Relaxed structures: Hg5ZnS3Se3

In Hg5ZnS3Se3, one Se atom in 9 (site 1 of 3) was replaced by P, Sb or I. All runs used one cell of 36 atoms, in which the atoms and the lattice relaxed.

Hg5ZnS3Se3 (P3m1), relaxed in GAM (VASP):
{"group": "P3m1", "cell": {"a": 4.34, "c": 21.438}, "sites": [["Hg", "1b", "1/3", "2/3", 0.1689], ["Hg", "1b", "1/3", "2/3", 0.5111], ["Hg", "1b", "1/3", "2/3", 0.8271], ["Hg", "1c", "2/3", "1/3", 0.3321], ["Hg", "1c", "2/3", "1/3", 0.9904], ["S", "1b", "1/3", "2/3", 0.2912], ["S", "1b", "1/3", "2/3", 0.9495], ["S", "1c", "2/3", "1/3", 0.7859], ["Se", "1b", "1/3", "2/3", 0.6391], ["Se", "1c", "2/3", "1/3", 0.119], ["Se", "1c", "2/3", "1/3", 0.4605], ["Zn", "1c", "2/3", "1/3", 0.6751]]}

Hg5ZnS3Se3 (P3m1), relaxed in HSE06 (our DFT code):
{"group": "P3m1", "cell": {"a": 4.217, "c": 20.711}, "sites": [["Hg", "1b", "1/3", "2/3", 0.1686], ["Hg", "1b", "1/3", "2/3", 0.5096], ["Hg", "1b", "1/3", "2/3", 0.8272], ["Hg", "1c", "2/3", "1/3", 0.3323], ["Hg", "1c", "2/3", "1/3", 0.9917], ["S", "1b", "1/3", "2/3", 0.2917], ["S", "1b", "1/3", "2/3", 0.9506], ["S", "1c", "2/3", "1/3", 0.7868], ["Se", "1b", "1/3", "2/3", 0.6381], ["Se", "1c", "2/3", "1/3", 0.1197], ["Se", "1c", "2/3", "1/3", 0.4607], ["Zn", "1c", "2/3", "1/3", 0.673]]}

P substituting for Se (site 1 of 3) in Hg5ZnS3Se3 (P3m1), 1 in 9, relaxed in r2SCAN (our DFT code):
{"group": "P31m", "cell": {"a": 7.251, "c": 20.829}, "sites": [["Hg", "1a", 0, 0, 0.0027], ["Hg", "1a", 0, 0, 0.3324], ["Hg", "2b", "1/3", "2/3", 0.3306], ["Hg", "2b", "1/3", "2/3", 0.9908], ["Hg", "3c", 0, 0.3111, 0.1657], ["Hg", "3c", 0, 0.3327, 0.8285], ["Hg", "3c", 0, 0.3346, 0.5116], ["P", "1a", 0, 0, 0.1199], ["S", "1a", 0, 0, 0.7853], ["S", "2b", "1/3", "2/3", 0.7859], ["S", "3c", 0, 0.3293, 0.9507], ["S", "3c", 0, 0.3337, 0.2895], ["Se", "1a", 0, 0, 0.4601], ["Se", "2b", "1/3", "2/3", 0.1204], ["Se", "2b", "1/3", "2/3", 0.459], ["Se", "3c", 0, 0.3336, 0.6386], ["Zn", "1a", 0, 0, 0.6737], ["Zn", "2b", "1/3", "2/3", 0.6741]]}

P substituting for Se (site 1 of 3) in Hg5ZnS3Se3 (P3m1), 1 in 9, relaxed in PBEsol (our DFT code):
{"group": "P31m", "cell": {"a": 7.196, "c": 20.636}, "sites": [["Hg", "1a", 0, 0, 0.0015], ["Hg", "1a", 0, 0, 0.3318], ["Hg", "2b", "1/3", "2/3", 0.3301], ["Hg", "2b", "1/3", "2/3", 0.9909], ["Hg", "3c", 0, 0.312, 0.1657], ["Hg", "3c", 0, 0.3329, 0.8285], ["Hg", "3c", 0, 0.3345, 0.5115], ["P", "1a", 0, 0, 0.1196], ["S", "1a", 0, 0, 0.7861], ["S", "2b", "1/3", "2/3", 0.7865], ["S", "3c", 0, 0.3297, 0.951], ["S", "3c", 0, 0.3335, 0.2896], ["Se", "1a", 0, 0, 0.46], ["Se", "2b", "1/3", "2/3", 0.1205], ["Se", "2b", "1/3", "2/3", 0.4589], ["Se", "3c", 0, 0.3336, 0.6387], ["Zn", "1a", 0, 0, 0.6738], ["Zn", "2b", "1/3", "2/3", 0.6743]]}

P substituting for Se (site 1 of 3) in Hg5ZnS3Se3 (P3m1), 1 in 9, relaxed in GAM (VASP):
{"group": "P31m", "cell": {"a": 7.475, "c": 21.421}, "sites": [["Hg", "1a", 0, 0, 0.0031], ["Hg", "1a", 0, 0, 0.3325], ["Hg", "2b", "1/3", "2/3", 0.3275], ["Hg", "2b", "1/3", "2/3", 0.9905], ["Hg", "3c", 0, 0.3068, 0.1644], ["Hg", "3c", 0, 0.3322, 0.8297], ["Hg", "3c", 0, 0.3365, 0.5113], ["P", "1a", 0, 0, 0.1196], ["S", "1a", 0, 0, 0.7859], ["S", "2b", "1/3", "2/3", 0.7867], ["S", "3c", 0, 0.3302, 0.9512], ["S", "3c", 0, 0.3322, 0.2889], ["Se", "1a", 0, 0, 0.4606], ["Se", "2b", "1/3", "2/3", 0.1206], ["Se", "2b", "1/3", "2/3", 0.4581], ["Se", "3c", 0, 0.3338, 0.6389], ["Zn", "1a", 0, 0, 0.6755], ["Zn", "2b", "1/3", "2/3", 0.6763]]}

P substituting for Se (site 1 of 3) in Hg5ZnS3Se3 (P3m1), 1 in 9, relaxed in HSE06 (our DFT code):
{"group": "P31m", "cell": {"a": 7.265, "c": 20.758}, "sites": [["Hg", "1a", 0, 0, 0.0017], ["Hg", "1a", 0, 0, 0.3327], ["Hg", "2b", "1/3", "2/3", 0.3309], ["Hg", "2b", "1/3", "2/3", 0.9908], ["Hg", "3c", 0, 0.3119, 0.1662], ["Hg", "3c", 0, 0.3328, 0.8286], ["Hg", "3c", 0, 0.3346, 0.5102], ["P", "1a", 0, 0, 0.1199], ["S", "1a", 0, 0, 0.7865], ["S", "2b", "1/3", "2/3", 0.7869], ["S", "3c", 0, 0.3304, 0.9513], ["S", "3c", 0, 0.3334, 0.2897], ["Se", "1a", 0, 0, 0.4602], ["Se", "2b", "1/3", "2/3", 0.1209], ["Se", "2b", "1/3", "2/3", 0.4591], ["Se", "3c", 0, 0.3336, 0.6376], ["Zn", "1a", 0, 0, 0.6734], ["Zn", "2b", "1/3", "2/3", 0.6738]]}

Sb substituting for Se (site 1 of 3) in Hg5ZnS3Se3 (P3m1), 1 in 9, relaxed in r2SCAN (our DFT code):
{"group": "P31m", "cell": {"a": 7.282, "c": 21.043}, "sites": [["Hg", "1a", 0, 0, 0.3298], ["Hg", "1a", 0, 0, 0.9893], ["Hg", "2b", "1/3", "2/3", 0.3385], ["Hg", "2b", "1/3", "2/3", 0.9884], ["Hg", "3c", 0, 0.3273, 0.5126], ["Hg", "3c", 0, 0.3354, 0.8251], ["Hg", "3c", 0, 0.3362, 0.1729], ["S", "1a", 0, 0, 0.7849], ["S", "2b", "1/3", "2/3", 0.7832], ["S", "3c", 0, 0.3356, 0.9465], ["S", "3c", 0, 0.3392, 0.2937], ["Sb", "1a", 0, 0, 0.1175], ["Se", "1a", 0, 0, 0.4581], ["Se", "2b", "1/3", "2/3", 0.118], ["Se", "2b", "1/3", "2/3", 0.4636], ["Se", "3c", 0, 0.3322, 0.6385], ["Zn", "1a", 0, 0, 0.6742], ["Zn", "2b", "1/3", "2/3", 0.6724]]}

Sb substituting for Se (site 1 of 3) in Hg5ZnS3Se3 (P3m1), 1 in 9, relaxed in PBEsol (our DFT code):
{"group": "P31m", "cell": {"a": 7.226, "c": 20.843}, "sites": [["Hg", "1a", 0, 0, 0.3304], ["Hg", "1a", 0, 0, 0.9877], ["Hg", "2b", "1/3", "2/3", 0.3375], ["Hg", "2b", "1/3", "2/3", 0.9887], ["Hg", "3c", 0, 0.3285, 0.5124], ["Hg", "3c", 0, 0.3356, 0.825], ["Hg", "3c", 0, 0.3367, 0.1729], ["S", "1a", 0, 0, 0.7857], ["S", "2b", "1/3", "2/3", 0.7838], ["S", "3c", 0, 0.336, 0.9468], ["S", "3c", 0, 0.3384, 0.2939], ["Sb", "1a", 0, 0, 0.1168], ["Se", "1a", 0, 0, 0.4586], ["Se", "2b", "1/3", "2/3", 0.1182], ["Se", "2b", "1/3", "2/3", 0.4633], ["Se", "3c", 0, 0.3322, 0.6386], ["Zn", "1a", 0, 0, 0.6743], ["Zn", "2b", "1/3", "2/3", 0.6724]]}

Sb substituting for Se (site 1 of 3) in Hg5ZnS3Se3 (P3m1), 1 in 9, relaxed in GAM (VASP):
{"group": "P31m", "cell": {"a": 7.521, "c": 21.653}, "sites": [["Hg", "1a", 0, 0, 0.3328], ["Hg", "1a", 0, 0, 0.9894], ["Hg", "2b", "1/3", "2/3", 0.3369], ["Hg", "2b", "1/3", "2/3", 0.9862], ["Hg", "3c", 0, 0.3308, 0.5119], ["Hg", "3c", 0, 0.3347, 0.8252], ["Hg", "3c", 0, 0.3365, 0.1732], ["S", "1a", 0, 0, 0.7848], ["S", "2b", "1/3", "2/3", 0.7838], ["S", "3c", 0, 0.3361, 0.9461], ["S", "3c", 0, 0.3372, 0.2939], ["Sb", "1a", 0, 0, 0.1178], ["Se", "1a", 0, 0, 0.4601], ["Se", "2b", "1/3", "2/3", 0.1179], ["Se", "2b", "1/3", "2/3", 0.4627], ["Se", "3c", 0, 0.3327, 0.6385], ["Zn", "1a", 0, 0, 0.6751], ["Zn", "2b", "1/3", "2/3", 0.6744]]}

Sb substituting for Se (site 1 of 3) in Hg5ZnS3Se3 (P3m1), 1 in 9, relaxed in HSE06 (our DFT code):
{"group": "P31m", "cell": {"a": 7.301, "c": 20.935}, "sites": [["Hg", "1a", 0, 0, 0.3308], ["Hg", "1a", 0, 0, 0.9904], ["Hg", "2b", "1/3", "2/3", 0.3375], ["Hg", "2b", "1/3", "2/3", 0.9884], ["Hg", "3c", 0, 0.329, 0.511], ["Hg", "3c", 0, 0.3353, 0.8255], ["Hg", "3c", 0, 0.3374, 0.1724], ["S", "1a", 0, 0, 0.7859], ["S", "2b", "1/3", "2/3", 0.7843], ["S", "3c", 0, 0.3358, 0.9474], ["S", "3c", 0, 0.3383, 0.2939], ["Sb", "1a", 0, 0, 0.1189], ["Se", "1a", 0, 0, 0.4589], ["Se", "2b", "1/3", "2/3", 0.1188], ["Se", "2b", "1/3", "2/3", 0.4632], ["Se", "3c", 0, 0.3324, 0.6375], ["Zn", "1a", 0, 0, 0.6737], ["Zn", "2b", "1/3", "2/3", 0.6721]]}

I substituting for Se (site 1 of 3) in Hg5ZnS3Se3 (P3m1), 1 in 9, relaxed in r2SCAN (our DFT code):
{"group": "P31m", "cell": {"a": 7.332, "c": 21.068}, "sites": [["Hg", "1a", 0, 0, 0.3295], ["Hg", "1a", 0, 0, 0.97], ["Hg", "2b", "1/3", "2/3", 0.3413], ["Hg", "2b", "1/3", "2/3", 0.9856], ["Hg", "3c", 0, 0.3253, 0.513], ["Hg", "3c", 0, 0.3358, 0.823], ["Hg", "3c", 0, 0.386, 0.1783], ["I", "1a", 0, 0, 0.1176], ["S", "1a", 0, 0, 0.7854], ["S", "2b", "1/3", "2/3", 0.7836], ["S", "3c", 0, 0.3373, 0.9465], ["S", "3c", 0, 0.3388, 0.2951], ["Se", "1a", 0, 0, 0.4582], ["Se", "2b", "1/3", "2/3", 0.1157], ["Se", "2b", "1/3", "2/3", 0.4659], ["Se", "3c", 0, 0.332, 0.6395], ["Zn", "1a", 0, 0, 0.6743], ["Zn", "2b", "1/3", "2/3", 0.6724]]}

I substituting for Se (site 1 of 3) in Hg5ZnS3Se3 (P3m1), 1 in 9, relaxed in PBEsol (our DFT code):
{"group": "P31m", "cell": {"a": 7.276, "c": 20.844}, "sites": [["Hg", "1a", 0, 0, 0.3312], ["Hg", "1a", 0, 0, 0.9707], ["Hg", "2b", "1/3", "2/3", 0.3395], ["Hg", "2b", "1/3", "2/3", 0.9855], ["Hg", "3c", 0, 0.3278, 0.5127], ["Hg", "3c", 0, 0.3354, 0.823], ["Hg", "3c", 0, 0.3795, 0.1776], ["I", "1a", 0, 0, 0.1173], ["S", "1a", 0, 0, 0.786], ["S", "2b", "1/3", "2/3", 0.7844], ["S", "3c", 0, 0.3373, 0.947], ["S", "3c", 0, 0.3373, 0.2953], ["Se", "1a", 0, 0, 0.4594], ["Se", "2b", "1/3", "2/3", 0.1159], ["Se", "2b", "1/3", "2/3", 0.4651], ["Se", "3c", 0, 0.3323, 0.6396], ["Zn", "1a", 0, 0, 0.674], ["Zn", "2b", "1/3", "2/3", 0.6724]]}

I substituting for Se (site 1 of 3) in Hg5ZnS3Se3 (P3m1), 1 in 9, relaxed in GAM (VASP):
{"group": "P31m", "cell": {"a": 7.568, "c": 21.683}, "sites": [["Hg", "1a", 0, 0, 0.3307], ["Hg", "1a", 0, 0, 0.9707], ["Hg", "2b", "1/3", "2/3", 0.3401], ["Hg", "2b", "1/3", "2/3", 0.9853], ["Hg", "3c", 0, 0.3275, 0.5121], ["Hg", "3c", 0, 0.3363, 0.8232], ["Hg", "3c", 0, 0.3818, 0.178], ["I", "1a", 0, 0, 0.1172], ["S", "1a", 0, 0, 0.7855], ["S", "2b", "1/3", "2/3", 0.7836], ["S", "3c", 0, 0.336, 0.9466], ["S", "3c", 0, 0.3377, 0.2946], ["Se", "1a", 0, 0, 0.4591], ["Se", "2b", "1/3", "2/3", 0.1176], ["Se", "2b", "1/3", "2/3", 0.4647], ["Se", "3c", 0, 0.3322, 0.6391], ["Zn", "1a", 0, 0, 0.6758], ["Zn", "2b", "1/3", "2/3", 0.6736]]}

I substituting for Se (site 1 of 3) in Hg5ZnS3Se3 (P3m1), 1 in 9, relaxed in HSE06 (our DFT code):
{"group": "P31m", "cell": {"a": 7.347, "c": 21.037}, "sites": [["Hg", "1a", 0, 0, 0.3312], ["Hg", "1a", 0, 0, 0.9705], ["Hg", "2b", "1/3", "2/3", 0.3397], ["Hg", "2b", "1/3", "2/3", 0.9862], ["Hg", "3c", 0, 0.328, 0.5117], ["Hg", "3c", 0, 0.3356, 0.8234], ["Hg", "3c", 0, 0.3822, 0.178], ["I", "1a", 0, 0, 0.1179], ["S", "1a", 0, 0, 0.7861], ["S", "2b", "1/3", "2/3", 0.7846], ["S", "3c", 0, 0.3368, 0.9469], ["S", "3c", 0, 0.3375, 0.2953], ["Se", "1a", 0, 0, 0.4597], ["Se", "2b", "1/3", "2/3", 0.117], ["Se", "2b", "1/3", "2/3", 0.4651], ["Se", "3c", 0, 0.3324, 0.6385], ["Zn", "1a", 0, 0, 0.6738], ["Zn", "2b", "1/3", "2/3", 0.6723]]}
